Magnetic moments of Eu2NiP3 (Pnma)

The starting structure is that of Ce2AuP3 (Pnma), with Ce replaced by Eu, and Au replaced by Ni.

Method
VASP relaxed the atoms and the lattice in PBE+U, with PBE PAW potentials (P, Ni_pv, Eu), a 520 eV cutoff, Gaussian smearing of 0.1 eV, U = 6 eV on Eu f and 4×7×2 k-points along the computed cell's own vectors. The spins are collinear and spin–orbit coupling is left out, so no moment has an orbital part. An atom's moment is the part within a sphere round it, so the atoms' moments needn't add up to the cell's.

Computing times, on virtual CPUs of a shared server
Method | k-points | Work | Runs | Total CPU time
PBE+U (VASP) | 4×7×2 | 1 cell of 24 atoms, relaxed | 5 | 120 h
A total includes any relaxation, mostly from another method's geometry, and further runs for band edges, spin states, other properties or references, whose cells and meshes can differ.

The PBE+U formation energy is against the pure elements, each relaxed by the same method, and has no fitted corrections. In a test on known compounds, such values lay typically 0.05 eV per atom from measured enthalpies, and over 0.18 in one case of ten. It doesn't show whether the crystal is stable against other compounds.

Structure
The crystal is orthorhombic, Pnma (No. 62), with a = 7.599 Å, b = 4.178 Å, c = 16.137 Å. These and the sites are of the conventional cell, and the computed one has 24 atoms.

Element | Site | Position | Spin moment in PBE+U (μB)
P | 4c | 0.0714, 3/4, 0.3804 | −0.05
P | 4c | 0.2202, 1/4, 0.2051 | −0.03
P | 4c | 0.0665, 1/4, 0.0940 | −0.04
Ni | 4c | 0.0358, 1/4, 0.3253 | −0.03
Eu | 4c | 0.2303, 1/4, 0.5036 | 6.67
Eu | 4c | 0.0904, 1/4, 0.7998 | 6.62

Results
Property | Method and value
Net spin moment of the 24-atom cell | PBE+U gives 55.01 μB
Formation energy | PBE+U gives −0.822 eV/atom
Volume | PBE+U gives 21.35 Å³ per atom

In PBE+U the state given has parallel spins, and no gap or one of under 0.1 eV. Its spins started with sizes of 1.5 μB on Ni and 7 μB on Eu. The crystal was first relaxed from a start with the spin of Eu opposed to those of the 3d metals, and one other pattern of signs was then tried at that geometry. That ended with much the same moments as the first. An order that wasn't tried may lie lower. The relaxation kept the symmetry of the atoms and their starting spins. Any distortions of under 0.02 Å were then averaged out.